Relaxed structures: MgNi

In MgNi, every Ni atom was replaced by Co, Cu or Pt. Each began in the structure of MgNi, and the atoms and the lattice relaxed within its symmetry.

MgNi (P4/mmm), relaxed in SCAN (VASP):
{"group": "P4/mmm", "cell": {"a": 2.909, "c": 3.165}, "sites": [["Mg", "1a", 0, 0, 0], ["Ni", "1d", 0.5, 0.5, 0.5]]}

MgNi (P4/mmm), relaxed in r2SCAN-L (VASP):
{"group": "P4/mmm", "cell": {"a": 2.932, "c": 3.191}, "sites": [["Mg", "1a", 0, 0, 0], ["Ni", "1d", 0.5, 0.5, 0.5]]}

MgNi (P4/mmm), relaxed in HSEsol (our DFT code):
{"group": "P4/mmm", "cell": {"a": 2.908, "c": 3.153}, "sites": [["Mg", "1a", 0, 0, 0], ["Ni", "1d", 0.5, 0.5, 0.5]]}

MgCo (P4/mmm), spin-polarized, unstable to distortion according to a learned potential, relaxed in r2SCAN (our DFT code):
{"group": "P4/mmm", "cell": {"a": 2.808, "c": 3.656}, "sites": [["Co", "1d", 0.5, 0.5, 0.5], ["Mg", "1a", 0, 0, 0]]}

MgCo (P4/mmm), spin-polarized, unstable to distortion according to a learned potential, relaxed in PBEsol (VASP):
{"group": "P4/mmm", "cell": {"a": 2.787, "c": 3.539}, "sites": [["Co", "1d", 0.5, 0.5, 0.5], ["Mg", "1a", 0, 0, 0]]}

MgCo (P4/mmm), spin-polarized, unstable to distortion according to a learned potential, relaxed in LDA (our DFT code):
{"group": "P4/mmm", "cell": {"a": 2.657, "c": 3.708}, "sites": [["Co", "1d", 0.5, 0.5, 0.5], ["Mg", "1a", 0, 0, 0]]}

MgCo (P4/mmm), spin-polarized, unstable to distortion according to a learned potential, relaxed in SCAN (VASP):
{"group": "P4/mmm", "cell": {"a": 2.802, "c": 3.623}, "sites": [["Co", "1d", 0.5, 0.5, 0.5], ["Mg", "1a", 0, 0, 0]]}

MgCo (P4/mmm), spin-polarized, unstable to distortion according to a learned potential, relaxed in HSE06 (our DFT code):
{"group": "P4/mmm", "cell": {"a": 2.938, "c": 3.719}, "sites": [["Co", "1d", 0.5, 0.5, 0.5], ["Mg", "1a", 0, 0, 0]]}

MgCo (P4/mmm), spin-polarized, unstable to distortion according to a learned potential, relaxed in HSEsol (our DFT code):
{"group": "P4/mmm", "cell": {"a": 2.875, "c": 3.634}, "sites": [["Co", "1d", 0.5, 0.5, 0.5], ["Mg", "1a", 0, 0, 0]]}

MgPt (P4/mmm), relaxed in r2SCAN (our DFT code):
{"group": "P4/mmm", "cell": {"a": 2.97, "c": 3.505}, "sites": [["Mg", "1a", 0, 0, 0], ["Pt", "1d", 0.5, 0.5, 0.5]]}

MgPt (P4/mmm), relaxed in PBEsol (VASP):
{"group": "P4/mmm", "cell": {"a": 2.951, "c": 3.52}, "sites": [["Mg", "1a", 0, 0, 0], ["Pt", "1d", 0.5, 0.5, 0.5]]}

MgPt (P4/mmm), relaxed in LDA (our DFT code):
{"group": "P4/mmm", "cell": {"a": 2.922, "c": 3.487}, "sites": [["Mg", "1a", 0, 0, 0], ["Pt", "1d", 0.5, 0.5, 0.5]]}

MgPt (P4/mmm), relaxed in SCAN (VASP):
{"group": "P4/mmm", "cell": {"a": 2.911, "c": 3.513}, "sites": [["Mg", "1a", 0, 0, 0], ["Pt", "1d", 0.5, 0.5, 0.5]]}

MgPt (P4/mmm), relaxed in r2SCAN-L (VASP):
{"group": "P4/mmm", "cell": {"a": 2.984, "c": 3.514}, "sites": [["Mg", "1a", 0, 0, 0], ["Pt", "1d", 0.5, 0.5, 0.5]]}

MgPt (P4/mmm), relaxed in HSE06 (our DFT code):
{"group": "P4/mmm", "cell": {"a": 2.988, "c": 3.463}, "sites": [["Mg", "1a", 0, 0, 0], ["Pt", "1d", 0.5, 0.5, 0.5]]}

MgPt (P4/mmm), relaxed in HSEsol (our DFT code):
{"group": "P4/mmm", "cell": {"a": 2.964, "c": 3.441}, "sites": [["Mg", "1a", 0, 0, 0], ["Pt", "1d", 0.5, 0.5, 0.5]]}

MgCu (P4/mmm), held on the lattice of MgNi, relaxed in r2SCAN (our DFT code):
{"group": "P4/mmm", "cell": {"a": 2.931, "c": 3.183}, "sites": [["Cu", "1d", 0.5, 0.5, 0.5], ["Mg", "1a", 0, 0, 0]]}

MgCu (P4/mmm), held on the lattice of MgNi, relaxed in PBEsol (VASP):
{"group": "P4/mmm", "cell": {"a": 2.918, "c": 3.202}, "sites": [["Cu", "1d", 0.5, 0.5, 0.5], ["Mg", "1a", 0, 0, 0]]}

MgCu (P4/mmm), held on the lattice of MgNi, relaxed in LDA (our DFT code):
{"group": "P4/mmm", "cell": {"a": 2.868, "c": 3.164}, "sites": [["Cu", "1d", 0.5, 0.5, 0.5], ["Mg", "1a", 0, 0, 0]]}

MgCu (P4/mmm), held on the lattice of MgNi, relaxed in SCAN (VASP):
{"group": "P4/mmm", "cell": {"a": 2.909, "c": 3.165}, "sites": [["Cu", "1d", 0.5, 0.5, 0.5], ["Mg", "1a", 0, 0, 0]]}

MgCu (P4/mmm), held on the lattice of MgNi, relaxed in r2SCAN-L (VASP):
{"group": "P4/mmm", "cell": {"a": 2.932, "c": 3.189}, "sites": [["Cu", "1d", 0.5, 0.5, 0.5], ["Mg", "1a", 0, 0, 0]]}

MgCu (P4/mmm), held on the lattice of MgNi, relaxed in HSE06 (our DFT code):
{"group": "P4/mmm", "cell": {"a": 2.939, "c": 3.178}, "sites": [["Cu", "1d", 0.5, 0.5, 0.5], ["Mg", "1a", 0, 0, 0]]}

MgCu (P4/mmm), held on the lattice of MgNi, relaxed in HSEsol (our DFT code):
{"group": "P4/mmm", "cell": {"a": 2.909, "c": 3.15}, "sites": [["Cu", "1d", 0.5, 0.5, 0.5], ["Mg", "1a", 0, 0, 0]]}
